Trigonal Ti2ZrSe2Te4 from first principles

This crystal was built from W2MoSe2Te4 (P3m1) by replacing W by Ti, then replacing Mo by Zr.

Method
Structure relaxed by r2SCAN+rVV10 in our DFT code. Also run on that structure: LDA (Quantum ESPRESSO). Relaxed separately: rVV10 (our DFT code).

Computing times, on virtual CPUs of a shared AMD EPYC server
Method | k-points | One run
r2SCAN+rVV10 (our DFT code) | 10×10×2 | 77 s on 1 CPU
rVV10 (our DFT code) | 10×10×2 | 45 s on 1 CPU
LDA (Quantum ESPRESSO) | 10×10×2 | not given
r2SCAN+rVV10 (our DFT code, second run) | 10×10×2 | 59 s on 1 CPU
r2SCAN-L (VASP) | 10×10×2 | not given
HSE12s (VASP) | 6×6×1 | not given
HSE06 (VASP) | 10×10×2 | not given
One run is the wall time to compute the 9-atom cell from scratch, at fixed geometry with those k-points, plus any analysis of its bands, orbitals and charges, which differs between methods. HSE06 (VASP) takes its exact exchange from every second k-point along each axis.

The density of states is a broadened average over interpolated bands, and can be 20% or more from the value at the Fermi level itself.

Properties
Property | Method and value
Formation energy (eV/atom) | r2SCAN+rVV10 gives −0.884, rVV10 gives −0.688
Volume per atom (Å³) | r2SCAN+rVV10 gives 27.80, rVV10 gives 28.12
Density of states at E_F (states/eV per atom) | r2SCAN+rVV10 gives 0.49, rVV10 gives 0.71, LDA gives 0.72

It has no band gap in r2SCAN+rVV10, and the states at the Fermi level are mainly Ti d.

Structure
data_Ti2ZrSe2Te4
_symmetry_space_group_name_H-M 'P3m1'
_symmetry_Int_Tables_number 156
_cell_length_a 3.722
_cell_length_b 3.722
_cell_length_c 20.85
_cell_angle_alpha 90
_cell_angle_beta 90
_cell_angle_gamma 120
loop_
_atom_site_label
_atom_site_fract_x
_atom_site_fract_y
_atom_site_fract_z
Se1 0.3333 0.6667 0.2717
Se2 0.3333 0.6667 0.4197
Zr1 0.3333 0.6667 0.6657
Te1 0 0 0.5742
Te2 0 0 0.7574
Te3 0.3333 0.6667 0.0911
Te4 0.3333 0.6667 0.9217
Ti1 0 0 0.0067
Ti2 0 0 0.3453